Orthorhombic RuNi3Ge2 from first principles

The starting structure is a calculated one from the Alexandria database (agm005602719).

VASP relaxed the cell in r2SCAN, with PBE PAW potentials (Ni, Ge_d, Ru_pv), a 500 eV cutoff, Gaussian smearing of 0.1 eV. A copy was also relaxed with PBEsol (VASP) and the machine-learned potential PET-OMat-S.

Computing times, on virtual CPUs of a shared Intel Xeon server
Method | k-points | One run
r2SCAN (VASP) | 9×5×6 | not given
r2SCAN (GPAW) | 9×5×6 | 6 min on 8 CPUs
PBEsol (VASP) | 9×5×6 | not given
MS-PBEl (VASP) | 9×5×6 | not given
PET-OMat-S | n/a | under 1 s on 1 CPU
One run is the wall time to compute the 12-atom cell from scratch, at fixed geometry with those k-points, plus any analysis of its bands, orbitals and charges, which differs between methods.

The properties listed below are for a state with no moment on Ni. The density of states is a broadened average over interpolated bands, and can be 20% or more from the value at the Fermi level itself.

The crystal is orthorhombic, Pmc21 (No. 26), with a = 3.727 Å, b = 7.128 Å, c = 5.554 Å. Its sites are Ni 2a (0, 0.057, 0.000), 2a (0, 0.692, 0.111), 2b (1/2, 0.183, 0.306); Ge 2a (0, 0.364, 0.197), 2b (1/2, 0.130, 0.723); Ru 2b (1/2, 0.556, 0.422).

Property | r2SCAN | PBEsol | PET-OMat-S
Formation energy (eV/atom) | −0.256 | −0.318 | −0.252
Volume per atom (Å³) | 12.30 | 12.13 | 12.58
Bulk modulus (GPa) | n/a | n/a | 183
Density of states within 0.4 eV of E_F (states/eV per atom) | 0.62 | 0.63 | n/a

It has no band gap in r2SCAN, and the states at the Fermi level are mainly Ni d and Ru d.

At 0 K, PET-OMat-S finds no imaginary vibration in a supercell of 48 atoms.